Crystal record: HfTiNS (P-3m1)

This crystal was modelled from HfTiCS (P-3m1) by replacing C by N.

The geometry is from r2SCAN (our DFT code, 500 eV cutoff) under symmetry constraints. Values from PBEsol (our DFT code) follow a separate relaxation.

Computing times, on virtual CPUs of a shared AMD EPYC server
Method | k-points | One run
r2SCAN (our DFT code) | 13×13×3 | 40 s on 1 CPU
PBEsol (our DFT code) | 13×13×3 | 35 s on 1 CPU
MVS (VASP) | 13×13×3 | not given
r2SCAN+SOC (our DFT code) | 13×13×3 | 74 s on 2 CPUs
HSE06 (our DFT code) | 11×11×3 | 54 s on 6 CPUs
HISS (our DFT code) | 11×11×3 | 47 s on 6 CPUs
RPA@r2SCAN (VASP) | n/a | not given
PBEsol+DMFT (w2dynamics) | 14×14×4 | not given
One run is the wall time to compute the 8-atom cell from scratch, at fixed geometry with those k-points, plus any analysis of its bands, orbitals and charges, which differs between methods. The RPA's time for a cell covers about twenty starts of its program, on the primitive cell and several k-meshes, which count as one run. DMFT's k-points and times are for primitive cells, which can have fewer atoms, and one run covers its bands and all the iterations of its loop.

The formation energy's elemental references include the S8 molecule. The resistivity is only the part that phonons cause in a perfect, ordered crystal, by the Boltzmann equation with harmonic phonons and no thermal expansion. In tests, half of 74 compounds measured 1.1 to 2 times r2SCAN's value, or 1.2 to 2.1 times PBEsol's, in part from their defects. A quarter measured more, carbides often several times as much, and a few about a third less than was computed. Spin-orbit coupling is left out, and can matter with Hf: in tests with Ta, W, Re, Ir and Pt, leaving it out put the resistivity 4 to 36% low. The mean over directions is the inverse of the mean conductivity, and is near a polycrystal's value.

The crystal is trigonal (P-3m1). Its primitive cell in extended XYZ format, in Å:
8
Lattice="3.2816 0 0 -1.6408 2.842 0 0 0 11.428" pbc="T T T"
N 0 0 0
N 0 0 5.714
S 0 1.895 8.448
S 1.641 0.947 2.98
Ti 0 1.895 4.724
Ti 1.641 0.947 6.704
Hf 0 1.895 1.2
Hf 1.641 0.947 10.228

Property | r2SCAN | PBEsol
Formation energy (eV/atom) | −1.716 | −1.710
Volume per atom (Å³) | 13.32 | 12.95
Resistivity from phonons at 300 K (mean over directions), in μΩ cm | 30.0 | 22.8
Bulk modulus (GPa) | n/a | 193

It has no band gap in r2SCAN, and the states at the Fermi level are mainly Ti d and Hf d. It has none in HSE06 or HISS either. Dynamical mean-field theory (PBEsol+DMFT in w2dynamics; U = 4.6 eV and J = 0.57 eV on Ti d; a static U of 6 eV on N p and 3 eV on S p) describes the paramagnet at 600 K. Such results depend on U and J, and some true Mott insulators stay metals. The paramagnet is a Fermi liquid. It has a mass enhancement of 1.1 and no large unscreened d moment.

At 0 K, r2SCAN finds no imaginary vibration in a supercell of 400 atoms. The RPA's numerical error is about 5 meV per atom in a crystal with a clear gap and 15 in one without, or at times three times that, so it doesn't resolve smaller differences. In RPA@r2SCAN (VASP), at the r2SCAN geometry, this crystal's formation energy from the elements is −1.649 eV/atom.